Relaxed structures: RhPt2Ga2

Films of RhPt2Ga2 were cut with (0001), (10-10), (11-20) or (10-11) faces. Each has the bulk's composition, and bare surfaces. Indices refer to the conventional cell of the ordered crystal (P-3m1). The in-plane lattice was held at the bulk's, and all atoms relaxed.

RhPt2Ga2 (P-3m1), relaxed in PBEsol:
{"group": "P-3m1", "cell": {"a": 4.12, "c": 5.183}, "sites": [["Ga", "2d", "1/3", "2/3", 0.8172], ["Pt", "2d", "1/3", "2/3", 0.3324], ["Rh", "1a", 0, 0, 0]]}

RhPt2Ga2 (P-3m1), relaxed in r2SCAN+SOC:
{"group": "P-3m1", "cell": {"a": 4.137, "c": 5.194}, "sites": [["Ga", "2d", "1/3", "2/3", 0.8157], ["Pt", "2d", "1/3", "2/3", 0.331], ["Rh", "1a", 0, 0, 0]]}

The (0001) surface of RhPt2Ga2 (P-3m1), 10.4 Å film, relaxed in r2SCAN:
10
Lattice="4.1381 0 0 -2.0691 3.5837 0 0 0 21.6286" pbc="T T F"
Pt 2.069 1.195 6.668
Ga 0 2.389 7.062
Rh 0 0 8.183
Ga 2.069 1.195 9.196
Pt 0 2.389 9.91
Pt 2.069 1.195 11.719
Ga 0 2.389 12.433
Rh 0 0 13.446
Ga 2.069 1.195 14.567
Pt 0 2.389 14.961

The (0001) surface of RhPt2Ga2 (P-3m1), 10.4 Å film, relaxed in PBEsol:
10
Lattice="4.1204 0 0 -2.0602 3.5684 0 0 0 21.6286" pbc="T T F"
Pt 2.06 1.189 6.677
Ga 0 2.379 7.091
Rh 0 0 8.192
Ga 2.06 1.189 9.196
Pt 0 2.379 9.92
Pt 2.06 1.189 11.708
Ga 0 2.379 12.433
Rh 0 0 13.436
Ga 2.06 1.189 14.537
Pt 0 2.379 14.952

The (0001) surface of RhPt2Ga2 (P-3m1), 10.4 Å film, relaxed in r2SCAN+SOC:
10
Lattice="4.1374 0 0 -2.0687 3.5831 0 0 0 21.6286" pbc="T T F"
Pt 2.069 1.194 6.674
Ga 0 2.389 7.063
Rh 0 0 8.186
Ga 2.069 1.194 9.197
Pt 0 2.389 9.914
Pt 2.069 1.194 11.715
Ga 0 2.389 12.431
Rh 0 0 13.443
Ga 2.069 1.194 14.565
Pt 0 2.389 14.955

The (10-10) surface of RhPt2Ga2 (P-3m1), 10.7 Å film, relaxed in r2SCAN:
15
Lattice="4.1381 0 0 0 5.2003 0 0 0 22.5159" pbc="T T F"
Ga 0 4.244 6.47
Pt 0 1.669 6.664
Rh 2.069 0.014 7.61
Ga 0 0.929 8.942
Pt 0 3.477 8.859
Ga 2.069 4.265 10.009
Pt 2.069 1.734 10.09
Rh 0 0 11.258
Pt 2.069 3.467 12.426
Ga 2.069 0.935 12.507
Ga 0 4.271 13.574
Pt 0 1.724 13.657
Rh 2.069 5.186 14.906
Pt 0 3.532 15.852
Ga 0 0.956 16.046

The (10-10) surface of RhPt2Ga2 (P-3m1), 10.7 Å film, relaxed in PBEsol:
15
Lattice="4.1204 0 0 0 5.1833 0 0 0 22.5159" pbc="T T F"
Ga 0 4.234 6.476
Pt 0 1.673 6.684
Rh 2.06 0.033 7.623
Pt 0 3.458 8.865
Ga 0 0.915 8.952
Ga 2.06 4.262 10.012
Pt 2.06 1.738 10.096
Rh 0 0 11.258
Pt 2.06 3.445 12.419
Ga 2.06 0.921 12.503
Ga 0 4.268 13.563
Pt 0 1.725 13.651
Rh 2.06 5.15 14.893
Pt 0 3.51 15.832
Ga 0 0.949 16.04

The (10-10) surface of RhPt2Ga2 (P-3m1), 10.7 Å film, relaxed in r2SCAN+SOC:
15
Lattice="4.1374 0 0 0 5.1942 0 0 0 22.5159" pbc="T T F"
Ga 0 4.242 6.468
Pt 0 1.671 6.665
Rh 2.069 0.019 7.608
Ga 0 0.928 8.944
Pt 0 3.473 8.856
Ga 2.069 4.264 10.008
Pt 2.069 1.735 10.092
Rh 0 0 11.258
Pt 2.069 3.459 12.424
Ga 2.069 0.931 12.508
Ga 0 4.266 13.572
Pt 0 1.722 13.66
Rh 2.069 5.175 14.908
Pt 0 3.523 15.851
Ga 0 0.952 16.048

The (11-20) surface of RhPt2Ga2 (P-3m1), 8.2 Å film, relaxed in r2SCAN:
20
Lattice="5.2003 0 0 0 7.1675 0 0 0 19.1807" pbc="T T F"
Ga 0.953 1.274 6.361
Ga 4.248 5.894 6.361
Pt 3.517 1.095 6.595
Rh 0 3.584 6.626
Pt 1.683 6.073 6.595
Pt 1.741 2.361 8.549
Pt 3.459 4.807 8.549
Rh 0 0 8.576
Ga 4.247 2.405 8.577
Ga 0.953 4.762 8.577
Ga 0.953 1.179 10.604
Pt 3.459 1.223 10.631
Rh 0 3.584 10.604
Pt 1.741 5.945 10.631
Ga 4.247 5.989 10.604
Rh 0 0 12.554
Pt 1.683 2.489 12.585
Pt 3.517 4.679 12.585
Ga 4.248 2.31 12.82
Ga 0.953 4.857 12.82

The (11-20) surface of RhPt2Ga2 (P-3m1), 8.2 Å film, relaxed in PBEsol:
20
Lattice="5.1833 0 0 0 7.1367 0 0 0 19.1807" pbc="T T F"
Ga 0.934 1.264 6.354
Ga 4.249 5.873 6.354
Pt 3.492 1.094 6.617
Rh 0 3.568 6.639
Pt 1.691 6.043 6.617
Pt 1.743 2.348 8.543
Pt 3.44 4.788 8.543
Rh 0 0 8.573
Ga 4.242 2.396 8.591
Ga 0.941 4.741 8.591
Ga 0.941 1.173 10.59
Pt 3.44 1.22 10.638
Rh 0 3.568 10.607
Pt 1.743 5.917 10.638
Ga 4.242 5.964 10.59
Rh 0 0 12.542
Pt 1.691 2.474 12.563
Pt 3.492 4.662 12.563
Ga 4.249 2.304 12.826
Ga 0.934 4.832 12.826

The (11-20) surface of RhPt2Ga2 (P-3m1), 8.2 Å film, relaxed in r2SCAN+SOC:
20
Lattice="5.1942 0 0 0 7.1661 0 0 0 19.1807" pbc="T T F"
Ga 0.941 1.268 6.358
Ga 4.253 5.899 6.358
Pt 3.504 1.094 6.6
Rh 0 3.583 6.623
Pt 1.691 6.072 6.6
Pt 1.739 2.359 8.545
Pt 3.455 4.807 8.545
Rh 0 0 8.579
Ga 4.243 2.405 8.578
Ga 0.952 4.762 8.578
Ga 0.952 1.178 10.603
Pt 3.455 1.224 10.635
Rh 0 3.583 10.602
Pt 1.739 5.942 10.635
Ga 4.243 5.988 10.603
Rh 0 0 12.558
Pt 1.691 2.489 12.581
Pt 3.504 4.677 12.581
Ga 4.253 2.315 12.823
Ga 0.941 4.851 12.823

The (10-11) surface of RhPt2Ga2 (P-3m1), 8.8 Å film, relaxed in r2SCAN:
15
Lattice="4.1381 0 0 -2.0691 6.3156 0 0 0 20.8435" pbc="T T F"
Ga 0 0.739 6.908
Pt 0 5.788 6.883
Rh 2.069 2.116 7.581
Ga 0 3.506 7.784
Pt 2.069 4.813 8.473
Pt 0 1.287 9.45
Ga 2.069 2.616 9.995
Rh 0 4.062 10.422
Ga 2.069 5.508 10.849
Pt 2.069 0.521 11.393
Pt 2.069 3.31 12.37
Ga 0 4.617 13.06
Rh 2.069 6.008 13.262
Ga 2.069 1.07 13.936
Pt 0 2.335 13.961

The (10-11) surface of RhPt2Ga2 (P-3m1), 8.8 Å film, relaxed in PBEsol:
15
Lattice="4.1204 0 0 -2.0602 6.2928 0 0 0 20.8435" pbc="T T F"
Ga 0 0.769 6.875
Pt 0 5.795 6.963
Rh 2.06 2.117 7.595
Ga 0 3.492 7.792
Pt 2.06 4.803 8.482
Pt 0 1.274 9.444
Ga 2.06 2.609 9.995
Rh 0 4.047 10.422
Ga 2.06 5.485 10.849
Pt 2.06 0.527 11.399
Pt 2.06 3.291 12.361
Ga 0 4.602 13.052
Rh 2.06 5.977 13.249
Pt 0 2.299 13.88
Ga 2.06 1.033 13.968

The (10-11) surface of RhPt2Ga2 (P-3m1), 8.8 Å film, relaxed in r2SCAN+SOC:
15
Lattice="4.1374 0 0 -2.0687 6.3102 0 0 0 20.8435" pbc="T T F"
Ga 0 0.739 6.902
Pt 0 5.783 6.902
Rh 2.069 2.11 7.581
Ga 0 3.496 7.786
Pt 2.069 4.81 8.474
Pt 0 1.284 9.451
Ga 2.069 2.614 9.994
Rh 0 4.058 10.422
Ga 2.069 5.502 10.85
Pt 2.069 0.523 11.392
Pt 2.069 3.306 12.37
Ga 0 4.621 13.058
Rh 2.069 6.007 13.262
Ga 2.069 1.067 13.942
Pt 0 2.334 13.941
